Relaxed structures: ScMnPt2

Films of ScMnPt2 with (100) faces were cut to different thicknesses. Each has the bulk's composition, and bare surfaces. Indices refer to the conventional cell of the ordered crystal (I4/mmm). On the tetragonal axes of the simpler crystal in which Sc and Mn aren't told apart, (100) is of the type {110}. The in-plane lattice was held at the bulk's, and all atoms relaxed.

ScMnPt2 (I4/mmm), spin-polarized, relaxed in PBEsol:
{"group": "I4/mmm", "cell": {"a": 4.096, "c": 7.412}, "sites": [["Mn", "2b", 0, 0, 0.5], ["Pt", "4d", 0, 0.5, 0.25], ["Sc", "2a", 0, 0, 0]]}

The (100) surface of ScMnPt2 (I4/mmm), 4.1 Å film, spin-polarized, relaxed in r2SCAN:
8
Lattice="7.3722 0 0 0 4.1824 0 0 0 15.0485" pbc="T T F"
Mn 0 2.091 6.373
Sc 3.686 2.091 6.377
Pt 1.807 0 6.614
Pt 5.566 0 6.614
Pt 1.88 2.091 8.435
Pt 5.493 2.091 8.435
Sc 0 0 8.671
Mn 3.686 0 8.675

The (100) surface of ScMnPt2 (I4/mmm), 4.1 Å film, spin-polarized, relaxed in PBEsol:
8
Lattice="7.4123 0 0 0 4.0963 0 0 0 15.0485" pbc="T T F"
Sc 3.706 2.048 6.362
Mn 0 2.048 6.472
Pt 1.736 0 6.626
Pt 5.676 0 6.626
Pt 1.97 2.048 8.423
Pt 5.442 2.048 8.423
Mn 3.706 0 8.577
Sc 0 0 8.686

The (100) surface of ScMnPt2 (I4/mmm), 6.1 Å film, spin-polarized, relaxed in r2SCAN:
12
Lattice="7.3722 0 0 0 4.1824 0 0 0 17.097" pbc="T T F"
Mn 0 2.091 6.231
Sc 3.686 2.091 6.336
Pt 1.791 0 6.595
Pt 5.582 0 6.595
Sc 0 0 8.548
Mn 3.686 0 8.548
Pt 1.967 2.091 8.548
Pt 5.405 2.091 8.548
Pt 1.791 0 10.502
Pt 5.582 0 10.502
Sc 3.686 2.091 10.761
Mn 0 2.091 10.866

The (100) surface of ScMnPt2 (I4/mmm), 6.1 Å film, spin-polarized, relaxed in PBEsol:
12
Lattice="7.4123 0 0 0 4.0963 0 0 0 17.097" pbc="T T F"
Mn 0 2.048 6.324
Sc 3.706 2.048 6.354
Pt 1.791 0 6.636
Pt 5.621 0 6.636
Sc 0 0 8.548
Mn 3.706 0 8.548
Pt 2.011 2.048 8.548
Pt 5.402 2.048 8.548
Pt 1.791 0 10.461
Pt 5.621 0 10.461
Sc 3.706 2.048 10.743
Mn 0 2.048 10.773

The (100) surface of ScMnPt2 (I4/mmm), 8.2 Å film, spin-polarized, relaxed in r2SCAN:
16
Lattice="7.3722 0 0 0 4.1824 0 0 0 19.1455" pbc="T T F"
Mn 0 2.091 6.169
Sc 3.686 2.091 6.291
Pt 1.808 0 6.561
Pt 5.564 0 6.561
Sc 0 0 8.504
Mn 3.686 0 8.487
Pt 1.894 2.091 8.53
Pt 5.479 2.091 8.53
Pt 1.793 0 10.616
Pt 5.58 0 10.616
Sc 3.686 2.091 10.642
Mn 0 2.091 10.659
Pt 1.878 2.091 12.585
Pt 5.494 2.091 12.585
Sc 0 0 12.854
Mn 3.686 0 12.977

The (100) surface of ScMnPt2 (I4/mmm), 8.2 Å film, spin-polarized, relaxed in PBEsol:
16
Lattice="7.4123 0 0 0 4.0963 0 0 0 19.1455" pbc="T T F"
Mn 0 2.048 6.284
Sc 3.706 2.048 6.339
Pt 1.789 0 6.629
Pt 5.624 0 6.629
Mn 3.706 0 8.47
Sc 0 0 8.551
Pt 1.913 2.048 8.558
Pt 5.5 2.048 8.558
Pt 1.793 0 10.588
Pt 5.619 0 10.588
Sc 3.706 2.048 10.594
Mn 0 2.048 10.675
Pt 1.917 2.048 12.517
Pt 5.495 2.048 12.517
Sc 0 0 12.806
Mn 3.706 0 12.861
